Relaxed structures: MoRh9

In MoRh9, every Rh atom was replaced by Co or Ir. Each began in the structure of MoRh9, and the atoms and the lattice relaxed within its symmetry.

MoRh9 (P-6m2), relaxed in PBEsol:
{"group": "P-6m2", "cell": {"a": 2.702, "c": 21.676}, "sites": [["Mo", "1b", 0, 0, 0.5], ["Rh", "1c", "1/3", "2/3", 0], ["Rh", "2g", 0, 0, 0.0991], ["Rh", "2g", 0, 0, 0.2981], ["Rh", "2h", "1/3", "2/3", 0.1984], ["Rh", "2h", "1/3", "2/3", 0.4008]]}

MoIr9 (P-6m2), relaxed in r2SCAN:
{"group": "P-6m2", "cell": {"a": 2.737, "c": 22.135}, "sites": [["Ir", "1c", "1/3", "2/3", 0], ["Ir", "2g", 0, 0, 0.0992], ["Ir", "2g", 0, 0, 0.2986], ["Ir", "2h", "1/3", "2/3", 0.1988], ["Ir", "2h", "1/3", "2/3", 0.4016], ["Mo", "1b", 0, 0, 0.5]]}

MoCo9 (P-6m2), held on the lattice of MoRh9, spin-polarized, relaxed in PBEsol:
{"group": "P-6m2", "cell": {"a": 2.702, "c": 21.676}, "sites": [["Co", "1c", "1/3", "2/3", 0], ["Co", "2g", 0, 0, 0.0982], ["Co", "2g", 0, 0, 0.2945], ["Co", "2h", "1/3", "2/3", 0.1955], ["Co", "2h", "1/3", "2/3", 0.3906], ["Mo", "1b", 0, 0, 0.5]]}
